Orthorhombic Er2CoO4 from first principles

The starting structure is that of Nd2CuO4 (Cmce), with Nd replaced by Er, and Cu replaced by Co.

Method
VASP relaxed the atoms and the lattice in PBE+U, with PBE PAW potentials (O, Co, Er_3), a 520 eV cutoff, Gaussian smearing of 0.05 eV, U = 3.32 eV on Co d and 4×4×2 k-points along the computed cell's own vectors. r2SCAN was run once at that geometry, with no U, from the same starting spins. The spins are collinear and spin–orbit coupling is left out, so no moment has an orbital part. An atom's moment is the part within a sphere round it, so the atoms' moments needn't add up to the cell's. In a test, such moments on V to Ni lay typically 0.2 to 0.4 μB from measured ordered moments. In a test, a search of spin orders like the one below ended with antiparallel spins for three in four known antiferromagnets, and with parallel ones for seven in eight ferromagnets.

Computing times, on virtual CPUs of a shared Intel Xeon server
Method | k-points | Work | Runs | Total CPU time
PBE+U (VASP) | 4×4×2 | 1 cell of 28 atoms, relaxed | 11 | 9.3 h
r2SCAN (VASP) | 4×4×2 | 1 cell of 28 atoms, fixed geometry | 1 | 2.4 h
A total includes any relaxation, mostly from another method's geometry, and further runs for band edges, spin states, other properties or references, whose cells and meshes can differ.

A machine-learned potential finds that the relaxed structure, once disturbed, distorts and gains about 112 meV per atom or more. The 4f electrons of Er are frozen in the core, as in Er³⁺, so no computed moment includes theirs. By Hund's rules the free ion has 9 μB, from spin and orbit together, and a crystal's field can lower that. The PBE+U formation energy is against the pure elements, each relaxed by the same method but with no U on Co. It includes the fitted corrections of Wang et al. (2021) that the Materials Project uses: −0.687 eV for each O and −1.638 eV for each Co. In a test on known compounds, such values lay typically 0.05 eV per atom from measured enthalpies, and over 0.18 in one case of ten. It doesn't show whether the crystal is stable against other compounds.

Results
Property | Method and value
Net spin moment of the 28-atom cell, without the 4f electrons of Er | PBE+U gives 0.00 μB, r2SCAN gives 0.00 μB
Formation energy | PBE+U gives −3.100 eV/atom
Volume | PBE+U gives 12.33 Å³ per atom

In PBE+U the state given has antiparallel spins that cancel, and a gap at the computed k-points. Its spins started with sizes of 4 μB on Co. The cell was doubled to hold this order. The crystal was first relaxed from a start with parallel spins, and two other patterns of signs were then tried at that geometry. The lower lay 62 meV per atom of Co below the first state, so it was relaxed in its turn and is the one given. The first had parallel spins, with a net moment of 12.00 μB for this cell. An order that wasn't tried may lie lower. The relaxation kept the symmetry of the atoms and their starting spins. Any distortions of under 0.02 Å were then averaged out.

Structure
The crystal is orthorhombic (Cmce). Its 28-atom cell in POSCAR format:
Er2CoO4
1.0
5.2777 0 0
0 0 5.6384
0 -11.6004 0
O Co Er
16 4 8
Direct
0.25 0.25 0.0381
0.25 0.75 0.9619
0.75 0.75 0.9619
0.75 0.25 0.0381
0.5 0.8951 0.6856
0.5 0.1049 0.3144
0.5 0.6049 0.1856
0.5 0.3951 0.8144
0.75 0.25 0.5381
0.75 0.75 0.4619
0.25 0.75 0.4619
0.25 0.25 0.5381
0 0.8951 0.1856
0 0.1049 0.8144
0 0.6049 0.6856
0 0.3951 0.3144
0 0 0
0.5 0.5 0
0.5 0 0.5
0 0.5 0.5
0.5 0.0138 0.8588
0.5 0.9862 0.1412
0.5 0.5138 0.6412
0.5 0.4862 0.3588
0 0.0138 0.3588
0 0.9862 0.6412
0 0.5138 0.1412
0 0.4862 0.8588

Spin moments in μB, without the 4f electrons of Er, in the same order of atoms:
PBE+U: 0.00 0.00 0.00 0.00 −0.03 −0.03 −0.03 −0.03 0.00 0.00 0.00 0.00 0.03 0.03 0.03 0.03 2.61 −2.61 −2.61 2.61 −0.02 −0.02 −0.02 −0.02 0.02 0.02 0.02 0.02
r2SCAN: 0.00 0.00 0.00 0.00 −0.04 −0.04 −0.04 −0.04 0.00 0.00 0.00 0.00 0.04 0.04 0.04 0.04 2.54 −2.54 −2.54 2.54 −0.02 −0.02 −0.02 −0.02 0.02 0.02 0.02 0.02